Relaxed structures: La4Ag2PbGa

A uniaxial stress strained La4Ag2PbGa along [11-20]. Positive strain is tensile. Indices refer to the conventional cell of the ordered crystal (R-3m). On the cubic axes of the simpler crystal in which Ga and Pb aren't told apart, [11-20] is of the type <110>. The atoms and the rest of the lattice relaxed, so that the only stress is the imposed one.

La4Ag2PbGa (R-3m), +1.2% uniaxial strain along [11-20], relaxed in r2SCAN (VASP):
{"group": "C2/m", "cell": {"a": 9.398, "b": 5.524, "c": 9.424, "beta": 109.21}, "sites": [["Ag", "4i", 0.2476, 0, 0.7562], ["Ga", "2d", 0, 0.5, 0.5], ["La", "4i", 0.1183, 0.5, 0.8606], ["La", "4i", 0.1316, 0, 0.3924], ["Pb", "2a", 0, 0, 0]]}

La4Ag2PbGa (R-3m), +1.2% uniaxial strain along [11-20], relaxed in PBEsol (VASP):
{"group": "C2/m", "cell": {"a": 9.239, "b": 5.438, "c": 9.255, "beta": 109.06}, "sites": [["Ag", "4i", 0.2497, 0, 0.7637], ["Ga", "2d", 0, 0.5, 0.5], ["La", "4i", 0.1177, 0.5, 0.859], ["La", "4i", 0.1324, 0, 0.3951], ["Pb", "2a", 0, 0, 0]]}

La4Ag2PbGa (R-3m), +2.4% uniaxial strain along [11-20], relaxed in r2SCAN (VASP):
{"group": "C2/m", "cell": {"a": 9.346, "b": 5.589, "c": 9.377, "beta": 108.97}, "sites": [["Ag", "4i", 0.2451, 0, 0.7582], ["Ga", "2d", 0, 0.5, 0.5], ["La", "4i", 0.117, 0.5, 0.8606], ["La", "4i", 0.1322, 0, 0.3931], ["Pb", "2a", 0, 0, 0]]}

La4Ag2PbGa (R-3m), +2.4% uniaxial strain along [11-20], relaxed in PBEsol (VASP):
{"group": "C2/m", "cell": {"a": 9.179, "b": 5.503, "c": 9.206, "beta": 108.66}, "sites": [["Ag", "4i", 0.2458, 0, 0.7648], ["Ga", "2d", 0, 0.5, 0.5], ["La", "4i", 0.1159, 0.5, 0.8591], ["La", "4i", 0.1332, 0, 0.3956], ["Pb", "2a", 0, 0, 0]]}

La4Ag2PbGa (R-3m), +3.6% uniaxial strain along [11-20], relaxed in r2SCAN (VASP):
{"group": "C2/m", "cell": {"a": 9.297, "b": 5.655, "c": 9.328, "beta": 108.75}, "sites": [["Ag", "4i", 0.2424, 0, 0.7596], ["Ga", "2d", 0, 0.5, 0.5], ["La", "4i", 0.1156, 0.5, 0.8608], ["La", "4i", 0.1329, 0, 0.3935], ["Pb", "2a", 0, 0, 0]]}

La4Ag2PbGa (R-3m), +3.6% uniaxial strain along [11-20], relaxed in PBEsol (VASP):
{"group": "C2/m", "cell": {"a": 9.123, "b": 5.567, "c": 9.155, "beta": 108.27}, "sites": [["Ag", "4i", 0.2428, 0, 0.7657], ["Ga", "2d", 0, 0.5, 0.5], ["La", "4i", 0.1145, 0.5, 0.8594], ["La", "4i", 0.1337, 0, 0.3959], ["Pb", "2a", 0, 0, 0]]}

La4Ag2PbGa (R-3m), +3.6% uniaxial strain along [11-20], other dimensions held, relaxed in r2SCAN (VASP):
{"group": "C2/m", "cell": {"a": 9.454, "b": 5.655, "c": 9.468, "beta": 109.44}, "sites": [["Ag", "4i", 0.2436, 0, 0.7552], ["Ga", "2d", 0, 0.5, 0.5], ["La", "4i", 0.1173, 0.5, 0.8616], ["La", "4i", 0.132, 0, 0.3919], ["Pb", "2a", 0, 0, 0]]}

La4Ag2PbGa (R-3m), +3.6% uniaxial strain along [11-20], other dimensions held, relaxed in PBEsol (VASP):
{"group": "C2/m", "cell": {"a": 9.308, "b": 5.567, "c": 9.301, "beta": 109.49}, "sites": [["Ag", "4i", 0.2429, 0, 0.7627], ["Ga", "2d", 0, 0.5, 0.5], ["La", "4i", 0.1157, 0.5, 0.8603], ["La", "4i", 0.1333, 0, 0.3945], ["Pb", "2a", 0, 0, 0]]}
